Relaxed structures: Sc5SnTe5

Films of Sc5SnTe5 were cut with (010) or (100) faces. Each has the bulk's composition, and bare surfaces. Indices refer to the conventional cell of the ordered crystal (C2/m). The in-plane lattice was held at the bulk's, and all atoms relaxed.

Sc5SnTe5 (C2/m), relaxed in PBEsol:
{"group": "C2/m", "cell": {"a": 12.892, "b": 5.798, "c": 8.128, "beta": 108.35}, "sites": [["Sc", "2a", 0, 0, 0], ["Sc", "4i", 0.1635, 0.5, 0.3316], ["Sc", "4i", 0.1649, 0.5, 0.8324], ["Sn", "2b", 0, 0.5, 0], ["Te", "2d", 0, 0.5, 0.5], ["Te", "4i", 0.1642, 0, 0.3375], ["Te", "4i", 0.1647, 0, 0.8276]]}

The (010) surface of Sc5SnTe5 (C2/m), 8.7 Å film, relaxed in r2SCAN:
33
Lattice="8.2768 -0.0038 0 -4.1372 12.4507 0 0 0 18.7977" pbc="T T F"
Te 4.138 -0.002 5.99
Sn 0 0 6.347
Te -0.037 4.094 6.376
Te 4.177 4.086 6.365
Te -0.037 8.36 6.365
Te 4.177 8.353 6.376
Sc 2.035 2.023 6.59
Sc 6.226 2 6.589
Sc -2.069 6.225 6.635
Sc -2.086 10.447 6.589
Sc 2.104 10.424 6.59
Sc 0 0 9.399
Te 6.166 2.043 9.399
Te 2.107 2.067 9.399
Sc -0.001 4.206 9.399
Sc 4.13 4.225 9.399
Sn -2.069 6.225 9.399
Te 2.07 6.223 9.399
Sc 0.009 8.221 9.399
Sc 4.14 8.241 9.399
Te -2.026 10.404 9.399
Te 2.033 10.38 9.399
Sc 2.035 2.023 12.207
Sc 6.226 2 12.209
Sc -2.069 6.225 12.163
Sc -2.086 10.447 12.209
Sc 2.104 10.424 12.207
Te -0.037 4.094 12.422
Te 4.177 4.086 12.432
Te -0.037 8.36 12.432
Te 4.177 8.353 12.422
Sn 0 0 12.451
Te 4.138 -0.002 12.807

The (010) surface of Sc5SnTe5 (C2/m), 8.7 Å film, relaxed in PBEsol:
33
Lattice="8.128 -0.0005 0 -4.058 12.2362 0 0 0 18.7977" pbc="T T F"
Te 4.064 0 6.068
Sn 0 0 6.386
Te -0.005 4.056 6.416
Te 4.072 4.055 6.401
Te -0.002 8.18 6.401
Te 4.075 8.18 6.416
Sc 2.015 2.002 6.623
Sc 6.109 2.001 6.622
Sc -2.039 10.235 6.622
Sc 2.055 10.234 6.623
Sc -2.029 6.118 6.655
Sc 0 0 9.399
Te 2.101 1.997 9.399
Te 6.029 1.985 9.399
Sc 0.006 4.104 9.399
Sc 4.056 4.141 9.399
Sn -2.029 6.118 9.399
Te 2.035 6.118 9.399
Sc 0.014 8.095 9.399
Sc 4.064 8.131 9.399
Te 1.969 10.239 9.399
Te -1.959 10.251 9.399
Sc -2.029 6.118 12.143
Sc 2.015 2.002 12.175
Sc 6.109 2.001 12.176
Sc -2.039 10.235 12.176
Sc 2.055 10.234 12.175
Sn 0 0 12.411
Te -0.005 4.056 12.382
Te 4.072 4.055 12.397
Te -0.002 8.18 12.397
Te 4.075 8.18 12.382
Te 4.064 0 12.73

The (100) surface of Sc5SnTe5 (C2/m), 12.2 Å film, relaxed in r2SCAN:
22
Lattice="5.8833 0 0 0 8.2768 0 0 0 23.1541" pbc="T T F"
Te 2.942 0.008 6.172
Te 2.942 4.15 6.172
Sc 0 0.022 6.686
Sc 0 4.133 6.693
Sc 2.942 6.217 8.205
Sn 0 6.22 8.515
Te 0 2.071 8.551
Te 2.942 4.161 10.485
Te 2.942 8.266 10.499
Sc 0 4.161 10.568
Sc 0 8.262 10.595
Sc 2.942 2.094 12.559
Sc 2.942 6.196 12.586
Te 0 2.091 12.655
Te 0 6.196 12.669
Te 2.942 0.009 14.603
Sn 2.942 4.136 14.639
Sc 0 4.139 14.95
Sc 2.942 2.058 16.469
Sc 2.942 6.224 16.461
Te 0 2.072 16.982
Te 0 6.206 16.982

The (100) surface of Sc5SnTe5 (C2/m), 12.2 Å film, relaxed in PBEsol:
22
Lattice="5.7983 0 0 0 8.128 0 0 0 23.1541" pbc="T T F"
Te 2.899 0.037 6.279
Te 2.899 4.047 6.269
Sc 0 4.057 6.742
Sc 0 0.021 6.753
Sc 2.899 6.102 8.294
Te 0 2.043 8.617
Sn 0 6.097 8.587
Te 2.899 0.026 10.456
Te 2.899 4.049 10.451
Sc 0 4.078 10.644
Sc 0 8.124 10.635
Sc 2.899 2.047 12.519
Sc 2.899 6.092 12.51
Te 0 2.017 12.698
Te 0 6.121 12.703
Te 2.899 8.127 14.537
Sn 2.899 4.073 14.567
Sc 0 4.068 14.86
Sc 2.899 2.022 16.401
Sc 2.899 6.113 16.412
Te 0 2.005 16.875
Te 0 6.123 16.885
